Relaxed structures: NbW3C4

Films of NbW3C4 with (100) faces were cut to different thicknesses. Each has the bulk's composition, and bare surfaces. Indices refer to the conventional cell of the ordered crystal (Imm2). On the hexagonal axes of the simpler crystal in which Nb and W aren't told apart, (100) is of the type {11-20}. The in-plane lattice was held at the bulk's, and all atoms relaxed.

The (100) surface of NbW3C4 (Imm2), 4.4 Å film, relaxed in PBE (VASP):
24
Lattice="5.1213 0 0 0 11.4336 0 0 0 15.9483" pbc="T T F"
Nb 2.475 0 6.539
W 2.46 2.88 6.623
W 2.366 5.717 6.616
W 2.46 8.553 6.623
C 0.984 1.459 6.675
C 0.95 4.256 6.653
C 0.95 7.178 6.653
C 0.984 9.974 6.675
W 0.086 0 7.974
C 3.458 1.438 7.974
W 5.091 2.862 7.974
C 3.404 4.288 7.974
Nb 5.084 5.717 7.974
C 3.404 7.145 7.974
W 5.091 8.572 7.974
C 3.458 9.995 7.974
C 0.984 1.459 9.273
W 2.46 2.88 9.326
C 0.95 4.256 9.295
W 2.366 5.717 9.332
C 0.95 7.178 9.295
W 2.46 8.553 9.326
C 0.984 9.974 9.273
Nb 2.475 0 9.409

The (100) surface of NbW3C4 (Imm2), 5.9 Å film, relaxed in PBE (VASP):
32
Lattice="5.1213 0 0 0 11.4336 0 0 0 17.4225" pbc="T T F"
Nb 2.464 0 6.473
W 2.426 2.88 6.649
W 2.426 8.554 6.649
C 0.977 1.447 6.667
C 0.981 4.284 6.707
W 2.421 5.717 6.663
C 0.981 7.15 6.707
C 0.977 9.987 6.667
W 0.006 0 7.909
C 3.434 1.451 7.91
C 3.434 9.982 7.91
W 5.114 2.868 7.974
C 3.408 4.281 7.973
Nb 5.108 5.717 8.011
C 3.408 7.152 7.973
W 5.114 8.566 7.974
Nb 2.548 0 9.412
C 0.847 1.436 9.45
W 2.553 2.849 9.449
W 2.553 8.585 9.449
C 0.847 9.998 9.45
C 0.873 4.266 9.513
W 2.567 5.717 9.513
C 0.873 7.168 9.513
C 3.542 1.433 10.715
C 3.542 10 10.715
W 4.982 0 10.759
W 4.987 2.837 10.774
C 3.537 4.27 10.756
C 3.537 7.163 10.756
W 4.987 8.597 10.774
Nb 5.025 5.717 10.949

The (100) surface of NbW3C4 (Imm2), 7.4 Å film, relaxed in PBE (VASP):
40
Lattice="5.1213 0 0 0 11.4336 0 0 0 18.8966" pbc="T T F"
Nb 2.474 0 6.498
W 2.448 2.876 6.628
W 2.414 5.717 6.635
W 2.448 8.557 6.628
C 0.989 1.446 6.694
C 0.99 4.266 6.691
C 0.99 7.168 6.691
C 0.989 9.987 6.694
C 3.432 1.448 7.938
C 3.432 9.986 7.938
W 0.026 0 7.958
W 5.108 2.858 7.981
C 3.396 4.274 7.965
Nb 5.092 5.717 7.963
C 3.396 7.16 7.965
W 5.108 8.575 7.981
Nb 2.57 0 9.448
C 0.827 1.438 9.448
W 2.556 2.852 9.448
C 0.839 4.241 9.448
W 2.53 5.717 9.448
C 0.839 7.193 9.448
W 2.556 8.582 9.448
C 0.827 9.996 9.448
W 0.026 0 10.939
W 5.108 2.858 10.915
C 3.396 4.274 10.932
Nb 5.092 5.717 10.934
C 3.396 7.16 10.932
W 5.108 8.575 10.915
C 3.432 1.448 10.958
C 3.432 9.986 10.958
C 0.989 1.446 12.202
C 0.99 4.266 12.206
C 0.99 7.168 12.206
C 0.989 9.987 12.202
W 2.448 2.876 12.269
W 2.414 5.717 12.262
W 2.448 8.557 12.269
Nb 2.474 0 12.398
